Relaxed structures: MnRu4Ge3

In MnRu4Ge3, every Ge atom was replaced by Si, Sn or Pb. Each began in the structure of MnRu4Ge3, and the atoms and the lattice relaxed within its symmetry.

MnRu4Ge3 (I4/mmm), spin-polarized, relaxed in optB88-vdW (VASP):
{"group": "I4/mmm", "cell": {"a": 4.288, "c": 12.109}, "sites": [["Ge", "2b", 0, 0, 0.5], ["Ge", "4e", 0, 0, 0.2452], ["Mn", "2a", 0, 0, 0], ["Ru", "8g", 0, 0.5, 0.1249]]}

MnRu4Ge3 (I4/mmm), spin-polarized, relaxed in r2SCAN (our DFT code):
{"group": "I4/mmm", "cell": {"a": 4.24, "c": 12.007}, "sites": [["Ge", "2b", 0, 0, 0.5], ["Ge", "4e", 0, 0, 0.245], ["Mn", "2a", 0, 0, 0], ["Ru", "8g", 0, 0.5, 0.1276]]}

MnRu4Ge3 (I4/mmm), spin-polarized, relaxed in HSE06 (our DFT code):
{"group": "I4/mmm", "cell": {"a": 4.231, "c": 12.017}, "sites": [["Ge", "2b", 0, 0, 0.5], ["Ge", "4e", 0, 0, 0.2448], ["Mn", "2a", 0, 0, 0], ["Ru", "8g", 0, 0.5, 0.1297]]}

MnRu4Si3 (I4/mmm), spin-polarized, relaxed in r2SCAN (our DFT code):
{"group": "I4/mmm", "cell": {"a": 4.134, "c": 11.75}, "sites": [["Mn", "2a", 0, 0, 0], ["Ru", "8g", 0, 0.5, 0.1297], ["Si", "2b", 0, 0, 0.5], ["Si", "4e", 0, 0, 0.2465]]}

MnRu4Si3 (I4/mmm), spin-polarized, relaxed in HSE06 (our DFT code):
{"group": "I4/mmm", "cell": {"a": 4.124, "c": 11.755}, "sites": [["Mn", "2a", 0, 0, 0], ["Ru", "8g", 0, 0.5, 0.1309], ["Si", "2b", 0, 0, 0.5], ["Si", "4e", 0, 0, 0.2461]]}

MnRu4Sn3 (I4/mmm), spin-polarized, relaxed in r2SCAN (our DFT code):
{"group": "I4/mmm", "cell": {"a": 4.472, "c": 12.584}, "sites": [["Mn", "2a", 0, 0, 0], ["Ru", "8g", 0, 0.5, 0.1254], ["Sn", "2b", 0, 0, 0.5], ["Sn", "4e", 0, 0, 0.2449]]}

MnRu4Sn3 (I4/mmm), spin-polarized, relaxed in HSE06 (our DFT code):
{"group": "I4/mmm", "cell": {"a": 4.46, "c": 12.578}, "sites": [["Mn", "2a", 0, 0, 0], ["Ru", "8g", 0, 0.5, 0.1268], ["Sn", "2b", 0, 0, 0.5], ["Sn", "4e", 0, 0, 0.245]]}

MnRu4Pb3 (I4/mmm), spin-polarized, relaxed in optB88-vdW (VASP):
{"group": "I4/mmm", "cell": {"a": 4.612, "c": 12.974}, "sites": [["Mn", "2a", 0, 0, 0], ["Pb", "2b", 0, 0, 0.5], ["Pb", "4e", 0, 0, 0.2432], ["Ru", "8g", 0, 0.5, 0.1194]]}

MnRu4Pb3 (I4/mmm), spin-polarized, relaxed in HSE06 (our DFT code):
{"group": "I4/mmm", "cell": {"a": 4.568, "c": 12.864}, "sites": [["Mn", "2a", 0, 0, 0], ["Pb", "2b", 0, 0, 0.5], ["Pb", "4e", 0, 0, 0.2439], ["Ru", "8g", 0, 0.5, 0.1248]]}

MnRu4Si3 (I4/mmm), held on the lattice of MnRu4Ge3, spin-polarized, relaxed in PBEsol (our DFT code):
{"group": "I4/mmm", "cell": {"a": 4.221, "c": 11.93}, "sites": [["Mn", "2a", 0, 0, 0], ["Ru", "8g", 0, 0.5, 0.1291], ["Si", "2b", 0, 0, 0.5], ["Si", "4e", 0, 0, 0.2455]]}

MnRu4Si3 (I4/mmm), held on the lattice of MnRu4Ge3, spin-polarized, relaxed in r2SCAN (our DFT code):
{"group": "I4/mmm", "cell": {"a": 4.24, "c": 12.007}, "sites": [["Mn", "2a", 0, 0, 0], ["Ru", "8g", 0, 0.5, 0.1306], ["Si", "2b", 0, 0, 0.5], ["Si", "4e", 0, 0, 0.2452]]}

MnRu4Si3 (I4/mmm), held on the lattice of MnRu4Ge3, spin-polarized, relaxed in HSE06 (our DFT code):
{"group": "I4/mmm", "cell": {"a": 4.231, "c": 12.017}, "sites": [["Mn", "2a", 0, 0, 0], ["Ru", "8g", 0, 0.5, 0.1322], ["Si", "2b", 0, 0, 0.5], ["Si", "4e", 0, 0, 0.2444]]}
